Relaxed structures: Ga5PAs4

In Ga5PAs4, every Ga atom was replaced by Al or In. Each began in the structure of Ga5PAs4, and the atoms and the lattice relaxed within its symmetry.

Ga5PAs4 (Imm2), relaxed in optB88-vdW (CP2K):
{"group": "Imm2", "cell": {"a": 4.055, "b": 20.246, "c": 5.712}, "sites": [["As", "4d", 0, 0.0985, 0.2502], ["As", "4d", 0, 0.3016, 0.2497], ["Ga", "2a", 0, 0, 0.9873], ["Ga", "4d", 0, 0.2001, 0.0017], ["Ga", "4d", 0, 0.4039, 0.0041], ["P", "2b", 0, 0.5, 0.2513]]}

Al5PAs4 (Imm2), relaxed in optB88-vdW (CP2K):
{"group": "Imm2", "cell": {"a": 4.023, "b": 20.11, "c": 5.682}, "sites": [["Al", "2a", 0, 0, 0.9865], ["Al", "4d", 0, 0.2001, 0.0033], ["Al", "4d", 0, 0.4035, 0.0036], ["As", "4d", 0, 0.0984, 0.2495], ["As", "4d", 0, 0.3015, 0.2504], ["P", "2b", 0, 0.5, 0.2501]]}

In5PAs4 (Imm2), relaxed in optB88-vdW (CP2K):
{"group": "Imm2", "cell": {"a": 4.366, "b": 21.82, "c": 6.164}, "sites": [["As", "4d", 0, 0.0985, 0.2494], ["As", "4d", 0, 0.3017, 0.2502], ["In", "2a", 0, 0, 0.9873], ["In", "4d", 0, 0.2003, 0.0033], ["In", "4d", 0, 0.4035, 0.003], ["P", "2b", 0, 0.5, 0.2509]]}

Al5PAs4 (Imm2), held on the lattice of Ga5PAs4, relaxed in r2SCAN (VASP):
{"group": "Imm2", "cell": {"a": 3.979, "b": 19.881, "c": 5.617}, "sites": [["Al", "2a", 0, 0, 0.0125], ["Al", "4d", 0, 0.2001, 0.9971], ["Al", "4d", 0, 0.4032, 0.9967], ["As", "4d", 0, 0.0985, 0.7504], ["As", "4d", 0, 0.3014, 0.7497], ["P", "2b", 0, 0.5, 0.7497]]}

Al5PAs4 (Imm2), held on the lattice of Ga5PAs4, relaxed in PBEsol (VASP):
{"group": "Imm2", "cell": {"a": 3.974, "b": 19.854, "c": 5.608}, "sites": [["Al", "2a", 0, 0, 0.9868], ["Al", "4d", 0, 0.2001, 0.0032], ["Al", "4d", 0, 0.4034, 0.0033], ["As", "4d", 0, 0.0984, 0.2495], ["As", "4d", 0, 0.3016, 0.2502], ["P", "2b", 0, 0.5, 0.2507]]}

Al5PAs4 (Imm2), held on the lattice of Ga5PAs4, relaxed in optB88-vdW (CP2K):
{"group": "Imm2", "cell": {"a": 4.055, "b": 20.243, "c": 5.711}, "sites": [["Al", "2a", 0, 0, 0.9865], ["Al", "4d", 0, 0.2001, 0.0031], ["Al", "4d", 0, 0.4035, 0.0035], ["As", "4d", 0, 0.0984, 0.2497], ["As", "4d", 0, 0.3015, 0.2505], ["P", "2b", 0, 0.5, 0.25]]}
